Computed properties of Zn8Te3Se5 (Cm)

Zn8Te3Se5 was derived from ZnTe (R-3m) by replacing 62.5% of the Te by Se in an ordered pattern.

We optimised the atoms and lattice with plane-wave HSE06+D3 in VASP, keeping the symmetry. For comparison we relaxed it with r2SCAN+D3(BJ) (our DFT code).

Computing times, on virtual CPUs of a shared AMD EPYC server
Method | k-points | One run
HSE06+D3 (VASP) | 2×2×2 | not given
r2SCAN+D3(BJ) (our DFT code) | 3×3×3 | 2.4 min on 1 CPU
rMGGAC (VASP) | 3×3×3 | not given
GLLB-SC (GPAW) | 3×3×3 | not given
sX-LDA (VASP) | 2×2×2 | not given
One run is the wall time to compute the 16-atom cell from scratch, at fixed geometry with those k-points, plus any analysis of its bands, orbitals and charges, which differs between methods. Semilocal runs correct the energies, forces and stresses of HSE06+D3 (VASP) for a coarse k-mesh, and a single run's time leaves them out.

Spin-orbit coupling is left out of the properties listed below, though the crystal holds Te. HSE06+D3 (VASP): In tests on layered crystals, this functional mostly had a layer's own lattice within 1%, but put the layers 2 to 3% too far apart. The HSE06+D3 k-mesh is coarse, which can put its gap about 0.05 eV off.

The crystal is monoclinic (Cm). Its primitive cell in extended XYZ format, in Å:
16
Lattice="-0.0845 -4.7399 -6.7754 -4.2109 2.4312 -6.875 4.0626 2.4431 -6.7754" pbc="T T T"
Zn -0.155 0.09 -17.964
Zn -0.142 -2.307 -11.157
Zn -2.136 1.233 -11.127
Zn 1.927 1.277 -11.157
Zn -0.093 2.488 -9.218
Zn -0.079 0.046 -2.478
Zn -2.201 -1.164 -9.218
Zn 1.943 -1.122 -9.248
Se -0.227 0.131 -15.354
Se -0.119 -2.321 -8.564
Se 1.951 1.263 -8.564
Se -0.113 2.448 -11.825
Se -2.176 -1.126 -11.825
Te -2.221 1.283 -8.277
Te 0.004 -0.002 -5.313
Te 1.975 -1.14 -12.12

At 0 K, rVV10 in our DFT code finds no imaginary vibration at the zone centre. Its HSE06+D3 energy of mixing from ZnTe and ZnSe in the R-3m structure is +10 meV/atom.

Method | Band gap (eV) | Formation energy (eV/atom) | Volume per atom (Å³)
HSE06+D3 | 1.95 | n/a | 25.26
r2SCAN+D3(BJ) | 1.51 | −0.581 | 24.84

In HSE06+D3 the valence edge is mainly Te p and Se p; the conduction edge is mainly Zn s. rVV10 in our DFT code disagrees on the band gap, giving 0.74 eV. Local-orbital LDA in the program CP2K disagrees on the band gap, giving 0.79 eV.